Relaxed structures: Ga2AlAs2Sb

One point defect at a time was put into Ga2AlAs2Sb: As-on-Al antisite (site 1 of 2); Ga interstitial. The perfect cell has 36 atoms. Its lattice was held, and the atoms relaxed.

Ga2AlAs2Sb (Cm), relaxed in PBE (VASP):
{"group": "Cm", "cell": {"a": 15.491, "b": 4.166, "c": 9.925, "beta": 105.86}, "sites": [["Al", "2a", 0.0499, 0.5, 0.1218], ["Al", "2a", 0.3952, 0.5, 0.7869], ["As", "2a", 0.0098, 0, 0.6521], ["As", "2a", 0.0647, 0, 0.2655], ["As", "2a", 0.3501, 0, 0.3174], ["As", "2a", 0.4074, 0, 0.9323], ["Ga", "2a", 0.1029, 0.5, 0.7153], ["Ga", "2a", 0.221, 0, 0.4265], ["Ga", "2a", 0.2875, 0, 0.0577], ["Ga", "2a", 0.4431, 0.5, 0.3923], ["Sb", "2a", 0.1802, 0.5, 0.9905], ["Sb", "2a", 0.2362, 0.5, 0.5937]]}

A neutral As-on-Al antisite (site 1 of 2) in Ga2AlAs2Sb (Cm), 36-atom cell, spin-polarized, relaxed in PBE (VASP):
36
Lattice="-2.7175 0 9.5457 -7.7455 -6.2483 -0.0044 7.7455 -6.2483 0.0044" pbc="T T T"
Ga 4.279 -8.348 0.566
Ga -3.438 -6.248 0.555
Ga 4.279 -4.149 0.566
Al 0.447 -10.474 1.153
As 0.434 -6.248 1.2
Al 0.447 -2.023 1.153
As 0.291 -8.49 2.598
As -7.458 -6.248 2.559
As 0.291 -4.006 2.598
As -3.192 -10.425 3.028
As -3.14 -6.248 3.024
As -3.192 -2.072 3.028
Ga -1.952 -8.36 3.745
Ga -1.952 -4.136 3.745
Ga 5.796 -6.248 3.751
Ga 2.276 -8.352 4.09
Ga -5.444 -6.248 4.061
Ga 2.276 -4.145 4.09
Sb -5.691 -8.314 5.677
Sb 2.024 -6.248 5.658
Sb -5.691 -4.182 5.677
As -1.62 -8.353 6.217
As -9.378 -6.248 6.22
As -1.62 -4.144 6.217
Ga -0.347 -10.427 6.824
Ga -0.391 -6.248 6.778
Ga -0.347 -2.069 6.824
Al -3.748 -8.362 7.507
Al 3.963 -6.248 7.506
Al -3.748 -4.134 7.507
As -4.004 -6.248 8.822
As -3.985 -10.429 8.907
As -3.985 -2.067 8.907
Sb -7.645 -8.318 9.444
Sb 0.13 -6.248 9.388
Sb -7.645 -4.179 9.444

A neutral Ga interstitial in Ga2AlAs2Sb (Cm), 36-atom cell, relaxed in PBE (VASP):
37
Lattice="-2.7175 0 9.5457 -7.7455 -6.2483 -0.0044 7.7455 -6.2483 0.0044" pbc="T T T"
Ga -3.407 -6.284 0.54
Ga 4.339 -4.13 0.544
Ga 4.294 -8.331 0.714
Al 0.445 -10.408 1.159
Al 0.445 -6.254 1.159
Al 0.467 -2.083 1.166
As 0.297 -8.331 2.532
As -7.467 -6.247 2.511
As 0.279 -4.167 2.515
As -3.138 -10.393 3.011
As -3.138 -6.269 3.011
As -3.176 -2.083 3.134
Ga -1.919 -8.331 3.742
Ga 5.802 -6.23 3.735
Ga -1.943 -4.184 3.731
Ga -5.446 -6.319 3.987
Ga 2.299 -4.095 3.992
Ga 2.244 -8.331 4.109
Sb 2.028 -6.156 5.646
Sb -5.718 -4.257 5.641
Sb -5.692 -8.331 5.668
As -1.583 -8.331 6.219
As -1.674 -4.091 6.204
As -1.674 -0.074 6.204
Ga -0.43 -10.543 6.822
Ga -0.43 -6.119 6.822
Ga -0.341 -2.083 6.826
Ga 1.254 -8.331 7.445
Al -3.735 -8.331 7.493
Al 3.96 -6.234 7.524
Al -3.785 -4.18 7.519
As -3.941 -10.401 8.883
As -3.941 -6.261 8.883
As -3.986 -2.083 8.922
Sb -7.646 -8.331 9.43
Sb 0.126 -6.217 9.473
Sb -7.62 -4.197 9.469
